Relaxed structures: Sn3Ge3Si4

In Sn3Ge3Si4, one Ge atom in 9 (next to 1 Ge, 1 Si and 2 Sn) was replaced by Al, P or As. All runs used one cell of 30 atoms, in which the atoms and the lattice relaxed.

Al substituting for Ge (next to 1 Ge, 1 Si and 2 Sn) in Sn3Ge3Si4 (Cm), 1 in 9, relaxed in r2SCAN:
30
Lattice="-6.8884 -6.1227 -0.032 -6.8884 6.1227 -0.032 4.9687 0 -8.8585" pbc="T T T"
Ge -3.722 -4.059 -7.856
Ge -3.722 4.059 -7.856
Al -3.683 0 -7.795
Si -1.308 -4.08 -7.578
Si -1.253 0 -7.578
Si -1.308 4.08 -7.578
Ge -0.63 -2.039 -6.378
Ge -7.57 0 -6.385
Ge -0.63 2.039 -6.378
Ge -5.107 -4.059 -5.834
Ge -5.156 0 -5.847
Ge -5.107 4.059 -5.834
Sn -4.386 -2.012 -4.356
Sn -11.279 0 -4.407
Sn -4.386 2.012 -4.356
Si -1.781 -2.033 -4.26
Si -8.697 0 -4.27
Si -1.781 2.033 -4.26
Sn -8.077 -2.049 -2.844
Sn -1.153 0 -2.817
Sn -8.077 2.049 -2.844
Si -12.473 0 -2.082
Si -5.603 -2.038 -2.048
Si -5.603 2.038 -2.048
Si -5.185 -4.071 -0.83
Si -5.152 0 -0.823
Si -5.185 4.071 -0.83
Sn -9.513 -2.001 -0.441
Sn -2.585 0 -0.405
Sn -9.513 2.001 -0.441

Al substituting for Ge (next to 1 Ge, 1 Si and 2 Sn) in Sn3Ge3Si4 (Cm), 1 in 9, relaxed in PBEsol:
30
Lattice="-6.8706 -6.104 -0.0332 -6.8706 6.104 -0.0332 4.9542 0 -8.8375" pbc="T T T"
Ge -3.715 -4.042 -7.842
Al -3.667 0 -7.772
Ge -3.715 4.042 -7.842
Si -1.307 -4.067 -7.563
Si -1.243 0 -7.561
Si -1.307 4.067 -7.563
Ge -0.627 -2.035 -6.37
Ge -7.558 0 -6.379
Ge -0.627 2.035 -6.37
Ge -5.094 -4.043 -5.817
Ge -5.15 0 -5.833
Ge -5.094 4.043 -5.817
Sn -11.252 0 -4.393
Sn -4.375 -2.003 -4.339
Si -1.777 -2.026 -4.254
Si -8.677 0 -4.263
Sn -4.375 2.003 -4.339
Si -1.777 2.026 -4.254
Sn -8.055 -2.044 -2.84
Sn -1.147 0 -2.813
Sn -8.055 2.044 -2.84
Si -12.439 0 -2.075
Si -5.589 -2.031 -2.04
Si -5.589 2.031 -2.04
Si -5.175 -4.059 -0.829
Si -5.138 0 -0.825
Si -5.175 4.059 -0.829
Sn -9.492 -1.987 -0.443
Sn -2.577 0 -0.408
Sn -9.492 1.987 -0.443

P substituting for Ge (next to 1 Ge, 1 Si and 2 Sn) in Sn3Ge3Si4 (Cm), 1 in 9, relaxed in r2SCAN:
30
Lattice="-6.8205 -6.2087 -0.0097 -6.8205 6.2087 -0.0097 4.948 0 -8.7697" pbc="T T T"
P -3.661 0 -7.764
Ge -3.667 -4.142 -7.737
Ge -3.667 4.142 -7.737
Si -1.268 -4.14 -7.483
Si -1.327 0 -7.486
Si -1.268 4.14 -7.483
Ge -7.443 0 -6.355
Ge -0.67 -2.071 -6.314
Ge -0.67 2.071 -6.314
Ge -5.024 0 -5.766
Ge -5.076 -4.162 -5.733
Ge -5.076 4.162 -5.733
Sn -4.33 -2.088 -4.328
Sn -11.134 0 -4.308
Sn -4.33 2.088 -4.328
Si -1.753 -2.079 -4.17
Si -8.532 0 -4.206
Si -1.753 2.079 -4.17
Sn -7.935 -2.059 -2.791
Sn -1.161 0 -2.783
Sn -7.935 2.059 -2.791
Si -5.484 -2.072 -1.987
Si -12.344 0 -2
Si -5.484 2.072 -1.987
Si -5.127 -4.16 -0.806
Si -5.158 0 -0.809
Si -5.127 4.16 -0.806
Sn -9.375 -2.064 -0.371
Sn -2.593 0 -0.366
Sn -9.375 2.064 -0.371

P substituting for Ge (next to 1 Ge, 1 Si and 2 Sn) in Sn3Ge3Si4 (Cm), 1 in 9, relaxed in PBEsol:
30
Lattice="-6.8001 -6.1917 -0.0129 -6.8001 6.1917 -0.0129 4.929 0 -8.7477" pbc="T T T"
Ge -3.66 -4.132 -7.718
P -3.657 0 -7.75
Ge -3.66 4.132 -7.718
Si -1.267 -4.127 -7.468
Si -1.335 0 -7.469
Si -1.267 4.127 -7.468
Ge -7.418 0 -6.355
Ge -0.673 -2.064 -6.306
Ge -0.673 2.064 -6.306
Ge -5.009 0 -5.755
Ge -5.069 -4.155 -5.717
Ge -5.069 4.155 -5.717
Sn -4.32 -2.084 -4.317
Sn -11.096 0 -4.294
Sn -4.32 2.084 -4.317
Si -1.75 -2.075 -4.164
Si -8.5 0 -4.205
Si -1.75 2.075 -4.164
Sn -7.908 -2.053 -2.788
Sn -1.159 0 -2.78
Sn -7.908 2.053 -2.788
Si -5.463 -2.066 -1.981
Si -12.309 0 -1.999
Si -5.463 2.066 -1.981
Si -5.113 -4.148 -0.808
Si -5.149 0 -0.808
Si -5.113 4.148 -0.808
Sn -9.348 -2.057 -0.374
Sn -2.591 0 -0.369
Sn -9.348 2.057 -0.374

As substituting for Ge (next to 1 Ge, 1 Si and 2 Sn) in Sn3Ge3Si4 (Cm), 1 in 9, relaxed in r2SCAN:
30
Lattice="-6.8461 -6.2241 -0.0052 -6.8461 6.2241 -0.0052 4.9723 0 -8.7896" pbc="T T T"
Ge -3.674 -4.158 -7.75
As -3.676 0 -7.776
Ge -3.674 4.158 -7.75
Si -1.268 -4.148 -7.494
Si -1.237 0 -7.497
Si -1.268 4.148 -7.494
Ge -0.646 -2.081 -6.323
Ge -7.493 0 -6.346
Ge -0.646 2.081 -6.323
Ge -5.079 -4.162 -5.738
Ge -5.093 0 -5.704
Ge -5.079 4.162 -5.738
Sn -4.34 -2.095 -4.315
Sn -11.189 0 -4.31
Sn -4.34 2.095 -4.315
Si -1.751 -2.074 -4.186
Si -8.589 0 -4.203
Si -1.751 2.074 -4.186
Sn -7.969 -2.068 -2.807
Sn -1.151 0 -2.788
Sn -7.969 2.068 -2.807
Si -5.518 -2.078 -1.984
Si -12.387 0 -1.993
Si -5.518 2.078 -1.984
Si -5.158 -4.165 -0.805
Si -5.151 0 -0.818
Si -5.158 4.165 -0.805
Sn -9.432 -2.12 -0.403
Sn -2.585 0 -0.37
Sn -9.432 2.12 -0.403

As substituting for Ge (next to 1 Ge, 1 Si and 2 Sn) in Sn3Ge3Si4 (Cm), 1 in 9, relaxed in PBEsol:
30
Lattice="-6.8261 -6.207 -0.0091 -6.8261 6.207 -0.0091 4.9527 0 -8.7674" pbc="T T T"
As -3.673 0 -7.762
Ge -3.667 -4.147 -7.732
Ge -3.667 4.147 -7.732
Si -1.268 -4.136 -7.48
Si -1.244 0 -7.481
Si -1.268 4.136 -7.48
Ge -0.649 -2.074 -6.316
Ge -7.471 0 -6.347
Ge -0.649 2.074 -6.316
Ge -5.072 -4.153 -5.723
Ge -5.08 0 -5.69
Ge -5.072 4.153 -5.723
Sn -4.328 -2.091 -4.302
Sn -11.155 0 -4.298
Sn -4.328 2.091 -4.302
Si -1.748 -2.07 -4.18
Si -8.562 0 -4.204
Si -1.748 2.07 -4.18
Sn -7.942 -2.062 -2.808
Sn -1.149 0 -2.785
Sn -7.942 2.062 -2.808
Si -5.499 -2.073 -1.979
Si -12.352 0 -1.992
Si -5.499 2.073 -1.979
Si -5.146 -4.153 -0.808
Si -5.14 0 -0.819
Si -5.146 4.153 -0.808
Sn -9.406 -2.116 -0.411
Sn -2.582 0 -0.372
Sn -9.406 2.116 -0.411
